Relaxed structures: InGa2PAs2

In InGa2PAs2, every As atom was replaced by Sb or Bi. Each began in the structure of InGa2PAs2, and the atoms and the lattice relaxed within its symmetry.

InGa2PAs2 (P3m1), relaxed in r2SCAN (our DFT code):
{"group": "P3m1", "cell": {"a": 4.055, "c": 10.002}, "sites": [["As", "1a", 0, 0, 0.7682], ["As", "1c", "2/3", "1/3", 0.4011], ["Ga", "1a", 0, 0, 0.0122], ["Ga", "1b", "1/3", "2/3", 0.3204], ["In", "1c", "2/3", "1/3", 0.6642], ["P", "1b", "1/3", "2/3", 0.0839]]}

InGa2PAs2 (P3m1), relaxed in LDA (CP2K):
{"group": "P3m1", "cell": {"a": 4.018, "c": 9.915}, "sites": [["As", "1a", 0, 0, 0.7681], ["As", "1c", "2/3", "1/3", 0.4011], ["Ga", "1a", 0, 0, 0.0127], ["Ga", "1b", "1/3", "2/3", 0.3205], ["In", "1c", "2/3", "1/3", 0.6638], ["P", "1b", "1/3", "2/3", 0.0838]]}

InGa2PSb2 (P3m1), relaxed in r2SCAN (our DFT code):
{"group": "P3m1", "cell": {"a": 4.277, "c": 10.574}, "sites": [["Ga", "1a", 0, 0, 0.0238], ["Ga", "1b", "1/3", "2/3", 0.3091], ["In", "1c", "2/3", "1/3", 0.6618], ["P", "1b", "1/3", "2/3", 0.0857], ["Sb", "1a", 0, 0, 0.7733], ["Sb", "1c", "2/3", "1/3", 0.3964]]}

InGa2PSb2 (P3m1), relaxed in LDA (CP2K):
{"group": "P3m1", "cell": {"a": 4.224, "c": 10.449}, "sites": [["Ga", "1a", 0, 0, 0.0255], ["Ga", "1b", "1/3", "2/3", 0.3088], ["In", "1c", "2/3", "1/3", 0.661], ["P", "1b", "1/3", "2/3", 0.0846], ["Sb", "1a", 0, 0, 0.7739], ["Sb", "1c", "2/3", "1/3", 0.3961]]}

InGa2PBi2 (P3m1), unstable to distortion according to a learned potential, relaxed in r2SCAN (our DFT code):
{"group": "P3m1", "cell": {"a": 4.362, "c": 10.877}, "sites": [["Bi", "1a", 0, 0, 0.7773], ["Bi", "1c", "2/3", "1/3", 0.3942], ["Ga", "1a", 0, 0, 0.0313], ["Ga", "1b", "1/3", "2/3", 0.3025], ["In", "1c", "2/3", "1/3", 0.6594], ["P", "1b", "1/3", "2/3", 0.0853]]}

InGa2PBi2 (P3m1), unstable to distortion according to a learned potential, relaxed in LDA (CP2K):
{"group": "P3m1", "cell": {"a": 4.297, "c": 10.732}, "sites": [["Bi", "1a", 0, 0, 0.7775], ["Bi", "1c", "2/3", "1/3", 0.3944], ["Ga", "1a", 0, 0, 0.0316], ["Ga", "1b", "1/3", "2/3", 0.3029], ["In", "1c", "2/3", "1/3", 0.6589], ["P", "1b", "1/3", "2/3", 0.0847]]}

InGa2PSb2 (P3m1), held on the lattice of InGa2PAs2, relaxed in r2SCAN (our DFT code):
{"group": "P3m1", "cell": {"a": 4.055, "c": 9.998}, "sites": [["Ga", "1a", 0, 0, 0.0284], ["Ga", "1b", "1/3", "2/3", 0.3078], ["In", "1c", "2/3", "1/3", 0.6595], ["P", "1b", "1/3", "2/3", 0.0816], ["Sb", "1a", 0, 0, 0.7775], ["Sb", "1c", "2/3", "1/3", 0.3953]]}

InGa2PSb2 (P3m1), held on the lattice of InGa2PAs2, relaxed in LDA (CP2K):
{"group": "P3m1", "cell": {"a": 4.019, "c": 9.913}, "sites": [["Ga", "1a", 0, 0, 0.0304], ["Ga", "1b", "1/3", "2/3", 0.3072], ["In", "1c", "2/3", "1/3", 0.6589], ["P", "1b", "1/3", "2/3", 0.0804], ["Sb", "1a", 0, 0, 0.7784], ["Sb", "1c", "2/3", "1/3", 0.3948]]}
